Relaxed structures: CsI

In CsI, a fraction x of the I atoms was replaced by Br. Every composition used one cell of 8 atoms with 4 of these sites, and the atoms and the lattice relaxed.

CsI (Fm-3m), relaxed in PBE+D4 (VASP):
{"group": "Fm-3m", "cell": {"a": 7.727}, "sites": [["Cs", "4a", 0, 0, 0], ["I", "4b", 0, 0, 0.5]]}

Cs4I3Br (Pm-3m), relaxed in PBEsol (GPAW):
{"group": "Pm-3m", "cell": {"a": 7.553}, "sites": [["Br", "1b", 0.5, 0.5, 0.5], ["Cs", "1a", 0, 0, 0], ["Cs", "3c", 0, 0.5, 0.5], ["I", "3d", 0, 0, 0.5]]}

Cs2IBr (P4/mmm), relaxed in PBE+D4 (VASP):
{"group": "P4/mmm", "cell": {"a": 5.331, "c": 7.542}, "sites": [["Br", "1b", 0, 0, 0.5], ["Cs", "1a", 0, 0, 0], ["Cs", "1d", 0.5, 0.5, 0.5], ["I", "1c", 0.5, 0.5, 0]]}

Cs2IBr (P4/mmm), relaxed in r2SCAN (GPAW):
{"group": "P4/mmm", "cell": {"a": 5.364, "c": 7.587}, "sites": [["Br", "1b", 0, 0, 0.5], ["Cs", "1a", 0, 0, 0], ["Cs", "1d", 0.5, 0.5, 0.5], ["I", "1c", 0.5, 0.5, 0]]}

Cs2IBr (P4/mmm), relaxed in LDA (SIESTA):
{"group": "P4/mmm", "cell": {"a": 5.135, "c": 7.265}, "sites": [["Br", "1b", 0, 0, 0.5], ["Cs", "1a", 0, 0, 0], ["Cs", "1d", 0.5, 0.5, 0.5], ["I", "1c", 0.5, 0.5, 0]]}

Cs4IBr3 (Pm-3m), relaxed in PBEsol (GPAW):
{"group": "Pm-3m", "cell": {"a": 7.334}, "sites": [["Br", "3c", 0, 0.5, 0.5], ["Cs", "1b", 0.5, 0.5, 0.5], ["Cs", "3d", 0, 0, 0.5], ["I", "1a", 0, 0, 0]]}

CsBr (Fm-3m), relaxed in PBE+D4 (VASP):
{"group": "Fm-3m", "cell": {"a": 7.299}, "sites": [["Br", "4b", 0, 0, 0.5], ["Cs", "4a", 0, 0, 0]]}
